Relaxed structures: W3MoO12

One point defect at a time was put into W3MoO12: W vacancy (site 1 of 3); W vacancy (site 2 of 3); W vacancy (site 3 of 3). The perfect cell has 32 atoms. Its lattice was held, and the atoms relaxed.

A neutral W vacancy (site 1 of 3) in W3MoO12 (P4mm), 32-atom cell, spin-polarized, relaxed in PBE (VASP):
{"group": "I4mm", "cell": {"a": 7.564, "c": 16.091}, "sites": [["Mo", "4b", 0, 0.5, 0.2688], ["O", "2a", 0, 0, 0.1266], ["O", "2a", 0, 0, 0.377], ["O", "2a", 0, 0, 0.6241], ["O", "2a", 0, 0, 0.8679], ["O", "4b", 0, 0.5, 0.1289], ["O", "4b", 0, 0.5, 0.3766], ["O", "8d", 0, 0.2493, 0.5032], ["O", "8d", 0, 0.2497, 0.753], ["O", "8d", 0, 0.2521, 0.2523], ["O", "8d", 0, 0.2572, 0.9868], ["W", "2a", 0, 0, 0.2333], ["W", "2a", 0, 0, 0.4862], ["W", "2a", 0, 0, 0.735], ["W", "4b", 0, 0.5, 0.0188]]}

A neutral W vacancy (site 2 of 3) in W3MoO12 (P4mm), 32-atom cell, spin-polarized, relaxed in PBE (VASP):
{"group": "I4mm", "cell": {"a": 7.564, "c": 16.091}, "sites": [["Mo", "2a", 0, 0, 0.2744], ["Mo", "2a", 0, 0, 0.7686], ["O", "2a", 0, 0, 0.016], ["O", "2a", 0, 0, 0.3808], ["O", "2a", 0, 0, 0.6297], ["O", "2a", 0, 0, 0.872], ["O", "4b", 0, 0.5, 0.1269], ["O", "4b", 0, 0.5, 0.3779], ["O", "8d", 0, 0.2449, 0.2498], ["O", "8d", 0, 0.2485, 0.5034], ["O", "8d", 0, 0.2499, 0.0093], ["O", "8d", 0, 0.2523, 0.7523], ["W", "2a", 0, 0, 0.5216], ["W", "4b", 0, 0.5, 0.2364], ["W", "4b", 0, 0.5, 0.4889]]}

A neutral W vacancy (site 3 of 3) in W3MoO12 (P4mm), 32-atom cell, spin-polarized, relaxed in PBE (VASP):
{"group": "I4mm", "cell": {"a": 7.564, "c": 16.091}, "sites": [["Mo", "4b", 0, 0.5, 0.2704], ["O", "2a", 0, 0, 0.1271], ["O", "2a", 0, 0, 0.3742], ["O", "2a", 0, 0, 0.6175], ["O", "2a", 0, 0, 0.8753], ["O", "4b", 0, 0.5, 0.1271], ["O", "4b", 0, 0.5, 0.3795], ["O", "8d", 0, 0.2489, 0.2549], ["O", "8d", 0, 0.2492, 0.5023], ["O", "8d", 0, 0.251, 0.0013], ["O", "8d", 0, 0.263, 0.7363], ["W", "2a", 0, 0, 0.2364], ["W", "2a", 0, 0, 0.4848], ["W", "2a", 0, 0, 0.9823], ["W", "4b", 0, 0.5, 0.018]]}
